Cd8Mg2SeSTe8 (P1)

This crystal was modelled from Cd4ZnSTe4 (Cm; itself made from CdTe by substitution) by replacing Zn by Mg, then replacing 50% of the S by Se in an ordered pattern.

How was it computed?
HSE06: hybrid DFT (VASP), gave the structure
r2SCAN: meta-GGA DFT (VASP), relaxed for itself

Computing times, on virtual CPUs of a shared Intel Xeon server
Method | k-points | One run
HSE06 (VASP) | 2×2×2 | 15 min on 16 CPUs
r2SCAN (VASP) | 3×3×2 | 4.1 min on 8 CPUs
PBEsol0 (VASP) | 2×2×1 | 4.5 min on 8 CPUs
One run is the wall time to compute the 20-atom cell from scratch, at fixed geometry with those k-points, plus any analysis of its bands, orbitals and charges, which differs between methods. Semilocal runs correct the energies, forces and stresses of HSE06 (VASP) for a coarse k-mesh, and a single run's time leaves them out.

Spin-orbit coupling is left out of the properties listed below, though the crystal holds Te. The formation energy's elemental references include the S8 molecule. The HSE06 k-mesh is coarse, which can put its gap about 0.1 eV off.

Where are the atoms?
The crystal is triclinic (P1). Its primitive cell in fractional coordinates:
a, b, c = 7.869, 9.102, 10.129 Å; α, β, γ = 102.98°, 82.66°, 73.18°
Se 0.0443 0.7771 0.1529
S 0.0443 0.2774 0.1541
Mg 0.8114 0.8933 0.3831
Mg 0.8201 0.388 0.3738
Cd 0.9996 0.0123 0.022
Cd 0.0012 0.4982 0.0218
Cd 0.6097 0.2964 0.7934
Cd 0.6125 0.795 0.795
Cd 0.1995 0.1004 0.6028
Cd 0.1991 0.6021 0.6045
Cd 0.3799 0.7045 0.2012
Cd 0.3705 0.2079 0.1983
Te 0.6509 0.0771 0.9548
Te 0.6534 0.5741 0.9549
Te 0.2457 0.3782 0.7617
Te 0.2472 0.8799 0.7626
Te 0.8532 0.1719 0.534
Te 0.8532 0.6684 0.5337
Te 0.4509 0.9759 0.3471
Te 0.4533 0.4719 0.3485

What does the calculation predict?
Method | Band gap (eV) | Formation energy (eV/atom) | Volume per atom (Å³)
HSE06 | 1.68 | −0.709 | 33.10
r2SCAN | 1.32 | −0.706 | 33.05

In HSE06 the gap is direct in this ordered cell; the valence edge is mainly Te p; the conduction edge is mainly Cd s and Te s. PBEsol in the program Quantum ESPRESSO disagrees on the band gap, giving 0.78 eV. optPBE-vdW typically makes a semiconductor's gap 1.0 eV too narrow. OptPBE-vdW in the program VASP disagrees on the band gap, giving 0.80 eV.

What is known of its stability?
At 0 K, the machine-learned potential PET-OMat-S+D3(BJ) finds no imaginary vibration in a supercell of 40 atoms.